Relaxed structures: Nb5Si3

The amount of Hf in Nb5Si3 was varied, by putting it in place of one Nb atom (8-fold site) in cells of 32 and 16 atoms. In each cell the atoms and the lattice relaxed.

Hf substituting for Nb (8-fold site) in Nb5Si3 (P63/mcm), 5% Hf, relaxed in r2SCAN:
{"group": "P312", "cell": {"a": 7.566, "c": 10.542}, "sites": [["Hf", "1c", "1/3", "2/3", 0], ["Nb", "1d", "1/3", "2/3", 0.5], ["Nb", "1e", "2/3", "1/3", 0], ["Nb", "1f", "2/3", "1/3", 0.5], ["Nb", "2h", "1/3", "2/3", 0.2524], ["Nb", "2i", "2/3", "1/3", 0.2507], ["Nb", "6l", 0.0001, 0.251, 0.625], ["Nb", "6l", 0.0006, 0.2505, 0.1254], ["Si", "6l", 0.3931, 0.0004, 0.3756], ["Si", "6l", 0.3936, 0.0016, 0.872]]}

Hf substituting for Nb (8-fold site) in Nb5Si3 (P63/mcm), 5% Hf, relaxed in PBEsol:
{"group": "P312", "cell": {"a": 7.519, "c": 10.48}, "sites": [["Hf", "1c", "1/3", "2/3", 0], ["Nb", "1d", "1/3", "2/3", 0.5], ["Nb", "1e", "2/3", "1/3", 0], ["Nb", "1f", "2/3", "1/3", 0.5], ["Nb", "2h", "1/3", "2/3", 0.2523], ["Nb", "2i", "2/3", "1/3", 0.2508], ["Nb", "6l", 0.0001, 0.2501, 0.6249], ["Nb", "6l", 0.0007, 0.2498, 0.1254], ["Si", "6l", 0.3934, 0.0005, 0.3756], ["Si", "6l", 0.3939, 0.0019, 0.8719]]}

Hf substituting for Nb (8-fold site) in Nb5Si3 (P63/mcm), 5% Hf, relaxed in r2SCAN+SOC:
{"group": "P312", "cell": {"a": 7.564, "c": 10.543}, "sites": [["Hf", "1c", "1/3", "2/3", 0], ["Nb", "1d", "1/3", "2/3", 0.5], ["Nb", "1e", "2/3", "1/3", 0], ["Nb", "1f", "2/3", "1/3", 0.5], ["Nb", "2h", "1/3", "2/3", 0.2524], ["Nb", "2i", "2/3", "1/3", 0.2507], ["Nb", "6l", 0.0002, 0.2513, 0.6251], ["Nb", "6l", 0.0007, 0.2502, 0.1251], ["Si", "6l", 0.3931, 0.0005, 0.3756], ["Si", "6l", 0.3937, 0.0017, 0.8718]]}

Hf substituting for Nb (8-fold site) in Nb5Si3 (P63/mcm), 5% Hf, relaxed in HSE06:
{"group": "P312", "cell": {"a": 7.541, "c": 10.492}, "sites": [["Hf", "1c", "1/3", "2/3", 0], ["Nb", "1d", "1/3", "2/3", 0.5], ["Nb", "1e", "2/3", "1/3", 0], ["Nb", "1f", "2/3", "1/3", 0.5], ["Nb", "2h", "1/3", "2/3", 0.2527], ["Nb", "2i", "2/3", "1/3", 0.2508], ["Nb", "6l", 0.0002, 0.2509, 0.6256], ["Nb", "6l", 0.0006, 0.2506, 0.1255], ["Si", "6l", 0.3929, 0.0005, 0.3758], ["Si", "6l", 0.3935, 0.0019, 0.872]]}

Hf substituting for Nb (8-fold site) in Nb5Si3 (P63/mcm), 10% Hf, relaxed in r2SCAN:
{"group": "P312", "cell": {"a": 7.579, "c": 5.284}, "sites": [["Hf", "1c", "1/3", "2/3", 0], ["Nb", "1d", "1/3", "2/3", 0.5], ["Nb", "1e", "2/3", "1/3", 0], ["Nb", "1f", "2/3", "1/3", 0.5], ["Nb", "6l", 0.0006, 0.2507, 0.2501], ["Si", "6l", 0.3936, 0.0021, 0.7446]]}

Hf substituting for Nb (8-fold site) in Nb5Si3 (P63/mcm), 10% Hf, relaxed in PBEsol:
{"group": "P312", "cell": {"a": 7.532, "c": 5.252}, "sites": [["Hf", "1c", "1/3", "2/3", 0], ["Nb", "1d", "1/3", "2/3", 0.5], ["Nb", "1e", "2/3", "1/3", 0], ["Nb", "1f", "2/3", "1/3", 0.5], ["Nb", "6l", 0.0008, 0.2499, 0.2491], ["Si", "6l", 0.394, 0.0023, 0.7444]]}

Hf substituting for Nb (8-fold site) in Nb5Si3 (P63/mcm), 10% Hf, relaxed in r2SCAN+SOC:
{"group": "P312", "cell": {"a": 7.577, "c": 5.285}, "sites": [["Hf", "1a", 0, 0, 0], ["Nb", "1b", 0, 0, 0.5], ["Nb", "1c", "1/3", "2/3", 0], ["Nb", "1d", "1/3", "2/3", 0.5], ["Nb", "6l", 0.416, 0.0832, 0.2499], ["Si", "6l", 0.0602, 0.3354, 0.7445]]}

Hf substituting for Nb (8-fold site) in Nb5Si3 (P63/mcm), 10% Hf, relaxed in HSE06:
{"group": "P312", "cell": {"a": 7.557, "c": 5.261}, "sites": [["Hf", "1a", 0, 0, 0], ["Nb", "1b", 0, 0, 0.5], ["Nb", "1c", "1/3", "2/3", 0], ["Nb", "1d", "1/3", "2/3", 0.5], ["Nb", "6l", 0.4158, 0.0832, 0.2506], ["Si", "6l", 0.06, 0.3358, 0.7446]]}
